Relaxed structures: Ti2InN

In Ti2InN, one Ti atom in 16 was replaced by Co or Pd. All runs used one cell of 32 atoms, in which the atoms and the lattice relaxed.

Co substituting for Ti in Ti2InN (P63/mmc), 1 in 16, spin-polarized, relaxed in r2SCAN:
{"group": "P3m1", "cell": {"a": 6.149, "c": 13.934}, "sites": [["Co", "1a", 0, 0, 0.5871], ["In", "1a", 0, 0, 0.2511], ["In", "1c", "2/3", "1/3", 0.7492], ["In", "3d", 0.0016, 0.5008, 0.2506], ["In", "3d", 0.1654, 0.3309, 0.7479], ["N", "1b", "1/3", "2/3", 0.5019], ["N", "1b", "1/3", "2/3", 0.9997], ["N", "3d", 0.3339, 0.1669, 0.9995], ["N", "3d", 0.3416, 0.1708, 0.4985], ["Ti", "1a", 0, 0, 0.9209], ["Ti", "1c", "2/3", "1/3", 0.0794], ["Ti", "1c", "2/3", "1/3", 0.4183], ["Ti", "3d", 0.0001, 0.5, 0.9197], ["Ti", "3d", 0.1647, 0.3294, 0.4241], ["Ti", "3d", 0.1668, 0.3336, 0.0792], ["Ti", "3d", 0.5006, 0.0012, 0.5782]]}

Co substituting for Ti in Ti2InN (P63/mmc), 1 in 16, spin-polarized, relaxed in PBEsol:
{"group": "P3m1", "cell": {"a": 6.106, "c": 13.803}, "sites": [["Co", "1a", 0, 0, 0.5804], ["In", "1a", 0, 0, 0.2513], ["In", "1c", "2/3", "1/3", 0.7494], ["In", "3d", 0.0016, 0.5008, 0.2508], ["In", "3d", 0.1645, 0.329, 0.7472], ["N", "1b", "1/3", "2/3", 0.5019], ["N", "1b", "1/3", "2/3", 0.9999], ["N", "3d", 0.3341, 0.1671, 0.9994], ["N", "3d", 0.3395, 0.1697, 0.4997], ["Ti", "1a", 0, 0, 0.921], ["Ti", "1c", "2/3", "1/3", 0.0793], ["Ti", "1c", "2/3", "1/3", 0.4192], ["Ti", "3d", 0.0001, 0.5, 0.9197], ["Ti", "3d", 0.1649, 0.3298, 0.4245], ["Ti", "3d", 0.1667, 0.3335, 0.0789], ["Ti", "3d", 0.5006, 0.0012, 0.5788]]}

Pd substituting for Ti in Ti2InN (P63/mmc), 1 in 16, relaxed in r2SCAN:
{"group": "P3m1", "cell": {"a": 6.178, "c": 14.003}, "sites": [["In", "1a", 0, 0, 0.2498], ["In", "1c", "2/3", "1/3", 0.7488], ["In", "3d", 0.0037, 0.5019, 0.2485], ["In", "3d", 0.17, 0.34, 0.7524], ["N", "1b", "1/3", "2/3", 0.0003], ["N", "1b", "1/3", "2/3", 0.5005], ["N", "3d", 0.3339, 0.167, 0.0005], ["N", "3d", 0.3548, 0.1774, 0.491], ["Pd", "1a", 0, 0, 0.6134], ["Ti", "1a", 0, 0, 0.9238], ["Ti", "1c", "2/3", "1/3", 0.0789], ["Ti", "1c", "2/3", "1/3", 0.412], ["Ti", "3d", 0.1635, 0.327, 0.4233], ["Ti", "3d", 0.1668, 0.3336, 0.0782], ["Ti", "3d", 0.5005, 0.0009, 0.9222], ["Ti", "3d", 0.5019, 0.0039, 0.5748]]}

Pd substituting for Ti in Ti2InN (P63/mmc), 1 in 16, relaxed in PBEsol:
{"group": "P3m1", "cell": {"a": 6.14, "c": 13.871}, "sites": [["In", "1a", 0, 0, 0.25], ["In", "1c", "2/3", "1/3", 0.749], ["In", "3d", 0.0037, 0.5019, 0.2486], ["In", "3d", 0.1696, 0.3391, 0.7521], ["N", "1b", "1/3", "2/3", 0.0002], ["N", "1b", "1/3", "2/3", 0.5007], ["N", "3d", 0.334, 0.167, 0.0004], ["N", "3d", 0.3541, 0.177, 0.4916], ["Pd", "1a", 0, 0, 0.6097], ["Ti", "1a", 0, 0, 0.9238], ["Ti", "1c", "2/3", "1/3", 0.0786], ["Ti", "1c", "2/3", "1/3", 0.4124], ["Ti", "3d", 0.1639, 0.3278, 0.4237], ["Ti", "3d", 0.1668, 0.3335, 0.0778], ["Ti", "3d", 0.5005, 0.0009, 0.9224], ["Ti", "3d", 0.5019, 0.0037, 0.5751]]}
